Relaxed structures: Mg2YVO6

In Mg2YVO6, every V atom was replaced by P or Nb. Each began in the structure of Mg2YVO6, and the atoms and the lattice relaxed within its symmetry.

Mg2YPO6 (Cc), held on the lattice of Mg2YVO6, relaxed in PBE (VASP):
{"group": "Cc", "cell": {"a": 11.196, "b": 8.244, "c": 5.914, "beta": 111.31}, "sites": [["Mg", "4a", 0.0093, 0.0783, 0.7742], ["Mg", "4a", 0.4932, 0.1792, 0.7379], ["O", "4a", 0.1163, 0.2224, 0.0856], ["O", "4a", 0.1276, 0.4552, 0.4644], ["O", "4a", 0.189, 0.0396, 0.7656], ["O", "4a", 0.3039, 0.202, 0.5267], ["O", "4a", 0.351, 0.1694, 0.1626], ["O", "4a", 0.4373, 0.4004, 0.9079], ["P", "4a", 0.2443, 0.1326, 0.2646], ["Y", "4a", 0.228, 0.3497, 0.8105]]}
